Relaxed structures: CuGaO2

The crystal structure of CuGaO2 was changed from P3m1 to Pna21 or P63/mmc. The composition was held, and the atoms and the lattice relaxed within each structure's symmetry.

CuGaO2 (Pna21), relaxed in PBE+D3(BJ) (VASP):
{"group": "Pna2_1", "cell": {"a": 5.364, "b": 6.514, "c": 5.471}, "sites": [["Cu", "4a", 0.0495, 0.6705, 0.043], ["Ga", "4a", 0.0841, 0.1208, 0.9891], ["O", "4a", 0.0603, 0.1034, 0.329], ["O", "4a", 0.0779, 0.6313, 0.4017]]}

CuGaO2 (P63/mmc), relaxed in PBE+D3(BJ) (VASP):
{"group": "P6_3/mmc", "cell": {"a": 2.99, "c": 11.532}, "sites": [["Cu", "2c", "1/3", "2/3", 0.25], ["Ga", "2a", 0, 0, 0], ["O", "4f", "1/3", "2/3", 0.0885]]}
